Relaxed structures: B6P3AsSb2

One point defect at a time was put into B6P3AsSb2: P-on-B antisite (next to 4 P); As-on-B antisite (next to 1 P); As interstitial. The perfect cell has 36 atoms. Its lattice was held, and the atoms relaxed.

B6P3AsSb2 (Cm), relaxed in r2SCAN+SOC:
{"group": "Cm", "cell": {"a": 11.248, "b": 3.4, "c": 9.68, "beta": 115.11}, "sites": [["As", "2a", 0.3311, 0.5, 0.5252], ["B", "2a", 0.1581, 0.5, 0.3241], ["B", "2a", 0.1869, 0.5, 0.8576], ["B", "2a", 0.3283, 0, 0.1696], ["B", "2a", 0.3397, 0, 0.6492], ["B", "2a", 0.4914, 0.5, 0.474], ["B", "2a", 0.4985, 0.5, 0.0281], ["P", "2a", 0.1641, 0, 0.2123], ["P", "2a", 0.3357, 0.5, 0.0562], ["P", "2a", 0.4949, 0, 0.3627], ["Sb", "2a", 0.0021, 0.5, 0.8855], ["Sb", "2a", 0.169, 0, 0.7053]]}

A neutral P-on-B antisite (next to 4 P) in B6P3AsSb2 (Cm), 36-atom cell, relaxed in r2SCAN:
36
Lattice="5.6253 -5.0993 -0.0027 -5.6253 -5.0993 0.0027 4.0953 0 -8.7657" pbc="T T T"
Sb 3.575 -8.516 -7.751
Sb 3.623 -5.099 -7.762
Sb 3.575 -1.683 -7.751
B 7.009 -6.815 -7.498
B 1.441 -5.099 -7.511
B 7.009 -3.384 -7.498
Sb 0.988 -6.786 -6.169
Sb 6.594 -5.099 -6.19
Sb 0.988 -3.413 -6.169
B 4.456 -8.498 -5.691
B 4.46 -5.099 -5.693
B 4.456 -1.701 -5.691
As 4.056 -6.794 -4.608
As -1.603 -5.099 -4.614
As 4.056 -3.405 -4.608
B 2.048 -6.806 -4.159
B -3.604 -5.099 -4.164
B 2.048 -3.392 -4.159
P 1.431 -5.099 -3.342
P 1.56 -8.495 -3.191
P 1.56 -1.704 -3.191
B -0.411 -8.48 -2.866
B -0.495 -5.099 -2.856
B -0.411 -1.718 -2.866
P -0.983 -6.802 -1.869
P 4.909 -5.099 -1.915
P -0.983 -3.397 -1.869
B -2.998 -6.759 -1.488
P 2.645 -5.099 -1.457
B -2.998 -3.44 -1.488
P -3.51 -5.099 -0.48
P 2.005 -7.027 -0.39
P 2.005 -3.172 -0.39
B 0.094 -6.823 -0.242
B -5.438 -5.099 -0.227
B 0.094 -3.375 -0.242

A neutral P-on-B antisite (next to 4 P) in B6P3AsSb2 (Cm), 36-atom cell, relaxed in PBEsol:
36
Lattice="5.5996 -5.0774 -0.0033 -5.5996 -5.0774 0.0033 4.0776 0 -8.7294" pbc="T T T"
Sb 3.565 -8.478 -7.719
Sb 3.613 -5.077 -7.731
Sb 3.565 -1.677 -7.719
B 6.979 -6.783 -7.468
B 1.434 -5.077 -7.482
B 6.979 -3.371 -7.468
Sb 6.568 -5.077 -6.158
Sb 0.987 -6.757 -6.139
Sb 0.987 -3.398 -6.139
B 4.432 -8.461 -5.666
B 4.436 -5.077 -5.667
B 4.432 -1.694 -5.666
As 4.036 -6.765 -4.585
As -1.599 -5.077 -4.593
As 4.036 -3.39 -4.585
B 2.035 -6.779 -4.134
B -3.594 -5.077 -4.138
B 2.035 -3.376 -4.134
P 1.417 -5.077 -3.335
P 1.551 -8.459 -3.174
P 1.551 -1.696 -3.174
B -0.412 -8.442 -2.85
B -0.412 -1.713 -2.85
B -0.495 -5.077 -2.842
P -0.98 -6.772 -1.866
P 4.88 -5.077 -1.909
P -0.98 -3.383 -1.866
B -2.977 -6.729 -1.486
P 2.635 -5.077 -1.453
B -2.977 -3.425 -1.486
P -3.489 -5.077 -0.483
P 2.001 -6.997 -0.394
P 2.001 -3.158 -0.394
B 0.097 -6.791 -0.249
B -5.41 -5.077 -0.227
B 0.097 -3.364 -0.249

A neutral P-on-B antisite (next to 4 P) in B6P3AsSb2 (Cm), 36-atom cell, relaxed in r2SCAN+SOC:
36
Lattice="5.6242 -5.0997 -0.0056 -5.6242 -5.0997 0.0056 4.0991 0 -8.7694" pbc="T T T"
Sb 3.57 -8.521 -7.757
Sb 3.624 -5.1 -7.767
Sb 3.57 -1.678 -7.757
B 7.004 -6.817 -7.5
B 1.442 -5.1 -7.513
B 7.004 -3.383 -7.5
Sb 0.991 -6.786 -6.17
Sb 6.595 -5.1 -6.195
Sb 0.991 -3.414 -6.17
B 4.458 -8.5 -5.698
B 4.463 -5.1 -5.698
B 4.458 -1.699 -5.698
As 4.062 -6.794 -4.615
As -1.594 -5.1 -4.614
As 4.062 -3.405 -4.615
B 2.056 -6.805 -4.158
B -3.597 -5.1 -4.164
B 2.056 -3.394 -4.158
P 1.448 -5.1 -3.323
P 1.565 -8.493 -3.195
P 1.565 -1.706 -3.195
B -0.404 -8.48 -2.871
B -0.487 -5.1 -2.852
B -0.404 -1.719 -2.871
P -0.984 -6.804 -1.871
P 4.924 -5.1 -1.934
P -0.984 -3.396 -1.871
B -2.999 -6.757 -1.486
B -2.999 -3.442 -1.486
P 2.65 -5.1 -1.441
P -3.511 -5.1 -0.48
P 1.992 -7.037 -0.387
P 1.992 -3.162 -0.387
B 0.086 -6.828 -0.24
B -5.439 -5.1 -0.231
B 0.086 -3.372 -0.24

A neutral As-on-B antisite (next to 1 P) in B6P3AsSb2 (Cm), 36-atom cell, relaxed in r2SCAN (doubtful: the result may have an error that comes from the set-up or the analysis):
36
Lattice="5.6253 -5.0993 -0.0027 -5.6253 -5.0993 0.0027 4.0953 0 -8.7657" pbc="T T T"
Sb 3.625 -8.508 -7.767
Sb 3.83 -5.099 -7.767
Sb 3.625 -1.691 -7.767
As 1.313 -5.099 -7.596
B 7.057 -6.802 -7.523
B 7.057 -3.397 -7.523
Sb 6.66 -5.099 -6.169
Sb 0.965 -6.979 -5.983
Sb 0.965 -3.219 -5.983
B 4.431 -8.49 -5.671
B 4.431 -1.708 -5.671
B 4.494 -5.099 -5.65
As 4.035 -6.794 -4.582
As -1.57 -5.099 -4.587
As 4.035 -3.404 -4.582
B 2.043 -6.786 -4.072
B -3.573 -5.099 -4.125
B 2.043 -3.412 -4.072
P 1.543 -8.492 -3.182
P 1.543 -1.707 -3.182
P 1.526 -5.099 -3.144
B -0.457 -8.496 -2.838
B -0.452 -5.099 -2.83
B -0.457 -1.702 -2.838
P -0.973 -6.798 -1.867
P 4.599 -5.099 -1.893
P -0.973 -3.401 -1.867
B -2.987 -6.826 -1.539
B 2.612 -5.099 -1.477
B -2.987 -3.372 -1.539
P -3.721 -5.099 -0.931
P 2.103 -6.818 -0.498
P 2.103 -3.381 -0.498
B 0.157 -6.824 -0.265
B 5.701 -5.099 -0.317
B 0.157 -3.374 -0.265

A neutral As-on-B antisite (next to 1 P) in B6P3AsSb2 (Cm), 36-atom cell, relaxed in PBEsol (doubtful: the result may have an error that comes from the set-up or the analysis):
36
Lattice="5.5996 -5.0774 -0.0033 -5.5996 -5.0774 0.0033 4.0776 0 -8.7294" pbc="T T T"
Sb 3.614 -8.47 -7.736
Sb 3.819 -5.077 -7.736
Sb 3.614 -1.685 -7.736
As 1.295 -5.077 -7.582
B 7.025 -6.775 -7.494
B 7.025 -3.38 -7.494
Sb 6.634 -5.077 -6.14
Sb 0.961 -6.95 -5.951
Sb 0.961 -3.205 -5.951
B 4.405 -8.454 -5.646
B 4.472 -5.077 -5.625
B 4.405 -1.701 -5.646
As 4.016 -6.764 -4.559
As -1.565 -5.077 -4.564
As 4.016 -3.391 -4.559
B -3.561 -5.077 -4.097
B 2.032 -6.752 -4.045
B 2.032 -3.403 -4.045
P 1.532 -8.454 -3.168
P 1.532 -1.701 -3.168
P 1.515 -5.077 -3.123
B -0.453 -8.46 -2.823
B -0.451 -5.077 -2.815
B -0.453 -1.695 -2.823
P -0.969 -6.769 -1.862
P 4.574 -5.077 -1.89
P -0.969 -3.386 -1.862
B -2.964 -6.803 -1.532
B 2.604 -5.077 -1.468
B -2.964 -3.352 -1.532
P -3.705 -5.077 -0.95
P 2.097 -6.788 -0.501
P 2.097 -3.366 -0.501
B 0.16 -6.796 -0.272
B 5.677 -5.077 -0.32
B 0.16 -3.359 -0.272

A neutral As-on-B antisite (next to 1 P) in B6P3AsSb2 (Cm), 36-atom cell, relaxed in r2SCAN+SOC (doubtful: the result may have an error that comes from the set-up or the analysis):
36
Lattice="5.6242 -5.0997 -0.0056 -5.6242 -5.0997 0.0056 4.0991 0 -8.7694" pbc="T T T"
Sb 3.628 -8.508 -7.771
Sb 3.835 -5.1 -7.772
Sb 3.628 -1.691 -7.771
As 1.318 -5.1 -7.597
B 7.059 -6.802 -7.528
B 7.059 -3.397 -7.528
Sb 6.662 -5.1 -6.173
Sb 0.967 -6.98 -5.985
Sb 0.967 -3.219 -5.985
B 4.433 -8.491 -5.674
B 4.496 -5.1 -5.654
B 4.433 -1.709 -5.674
As 4.036 -6.795 -4.586
As -1.568 -5.1 -4.587
As 4.036 -3.405 -4.586
B 2.045 -6.787 -4.074
B -3.57 -5.1 -4.124
B 2.045 -3.412 -4.074
P 1.544 -8.493 -3.184
P 1.544 -1.707 -3.184
P 1.527 -5.1 -3.145
B -0.456 -8.497 -2.838
B -0.45 -5.1 -2.831
B -0.456 -1.702 -2.838
P -0.972 -6.798 -1.867
P 4.599 -5.1 -1.896
P -0.972 -3.401 -1.867
B -2.985 -6.826 -1.537
B 2.613 -5.1 -1.478
B -2.985 -3.373 -1.537
P -3.719 -5.1 -0.927
P 2.103 -6.819 -0.499
P 2.103 -3.381 -0.499
B 0.157 -6.825 -0.266
B 5.701 -5.1 -0.319
B 0.157 -3.374 -0.266

A neutral As interstitial in B6P3AsSb2 (Cm), 36-atom cell, relaxed in r2SCAN:
37
Lattice="5.6253 -5.0993 -0.0027 -5.6253 -5.0993 0.0027 4.0953 0 -8.7657" pbc="T T T"
Sb 3.613 -8.508 -7.757
Sb 3.589 -5.124 -7.79
Sb 3.654 -1.703 -7.753
B 7.07 -6.858 -7.525
B 1.386 -5.141 -7.521
B 7.09 -3.382 -7.483
Sb 6.634 -5.151 -6.294
Sb 0.915 -3.435 -6.201
Sb 1.029 -6.819 -6.084
B 4.488 -5.065 -5.754
B 4.404 -8.491 -5.684
B 4.474 -1.691 -5.66
As 3.842 -3.4 -4.68
As 4.168 -6.732 -4.641
As -1.594 -5.094 -4.573
B 2.042 -0.335 -4.251
B 1.892 -3.384 -4.19
B 2.256 -6.446 -4.144
As 0.88 -8.995 -3.858
P 1.56 -4.966 -3.165
P 1.537 -1.799 -3.166
B 4.785 -3.53 -2.881
B -0.427 -5.128 -2.83
B -0.427 -1.724 -2.817
P 1.966 -7.643 -2.689
P -0.971 -6.857 -1.883
P 4.561 -5.157 -1.826
P -0.842 -3.425 -1.794
B -2.976 -6.812 -1.49
B 2.607 -5.08 -1.419
B -2.725 -3.397 -1.318
P -3.526 -5.1 -0.522
P 2.075 -6.778 -0.437
P 2.136 -3.38 -0.433
B 0.139 -10.187 -0.273
B 0.137 -6.842 -0.254
B 0.227 -3.41 -0.2

A neutral As interstitial in B6P3AsSb2 (Cm), 36-atom cell, relaxed in PBEsol:
37
Lattice="5.5996 -5.0774 -0.0033 -5.5996 -5.0774 0.0033 4.0776 0 -8.7294" pbc="T T T"
Sb 3.575 -5.103 -7.756
Sb 3.602 -8.475 -7.727
Sb 3.648 -1.699 -7.721
B 7.049 -6.844 -7.492
B 1.379 -5.125 -7.495
B 7.059 -3.369 -7.459
Sb 6.615 -5.138 -6.276
Sb 0.911 -3.43 -6.17
Sb 1.027 -6.796 -6.055
B 4.38 -8.453 -5.66
B 4.475 -5.035 -5.726
B 4.453 -1.68 -5.633
As 3.818 -3.38 -4.658
As 4.158 -6.702 -4.621
As -1.584 -5.067 -4.548
B 1.874 -3.366 -4.167
B 2.036 -0.328 -4.235
B 2.246 -6.416 -4.14
As 0.859 -8.949 -3.857
P 1.549 -4.947 -3.145
P 1.527 -1.785 -3.144
B 4.756 -3.507 -2.857
B -0.423 -5.106 -2.814
B -0.427 -1.715 -2.801
P 1.941 -7.587 -2.67
P -0.964 -6.825 -1.874
P 4.537 -5.14 -1.819
P -0.843 -3.411 -1.792
B -2.957 -6.781 -1.484
B 2.596 -5.067 -1.413
B -2.72 -3.384 -1.308
P -3.51 -5.081 -0.526
P 2.07 -6.754 -0.429
P 2.131 -3.367 -0.441
B 0.143 -6.814 -0.256
B -5.459 -5.07 -0.276
B 0.23 -3.399 -0.206

A neutral As interstitial in B6P3AsSb2 (Cm), 36-atom cell, relaxed in r2SCAN+SOC:
37
Lattice="5.6242 -5.0997 -0.0056 -5.6242 -5.0997 0.0056 4.0991 0 -8.7694" pbc="T T T"
Sb 3.617 -8.51 -7.761
Sb 3.592 -5.125 -7.793
Sb 3.657 -1.703 -7.757
B 7.072 -6.859 -7.529
B 1.39 -5.141 -7.522
B 7.092 -3.383 -7.487
Sb 6.636 -5.152 -6.298
Sb 0.918 -3.435 -6.203
Sb 1.032 -6.82 -6.086
B 4.49 -5.066 -5.758
B 4.406 -8.492 -5.688
B 4.477 -1.692 -5.663
As 3.844 -3.401 -4.683
As 4.169 -6.733 -4.645
As -1.591 -5.095 -4.574
B 2.045 -0.335 -4.253
B 1.894 -3.384 -4.191
B 2.258 -6.445 -4.147
As 0.881 -8.997 -3.858
P 1.561 -4.966 -3.166
P 1.539 -1.799 -3.167
B 4.786 -3.531 -2.883
B -0.425 -5.129 -2.831
B -0.426 -1.725 -2.818
P 1.968 -7.642 -2.692
P -0.971 -6.857 -1.883
P 4.561 -5.158 -1.828
P -0.842 -3.426 -1.794
B -2.975 -6.812 -1.488
B 2.607 -5.08 -1.421
B -2.724 -3.397 -1.317
P -3.526 -5.101 -0.52
P 2.074 -6.779 -0.438
P 2.136 -3.38 -0.434
B 0.139 -10.189 -0.273
B 0.137 -6.843 -0.254
B 0.227 -3.411 -0.2
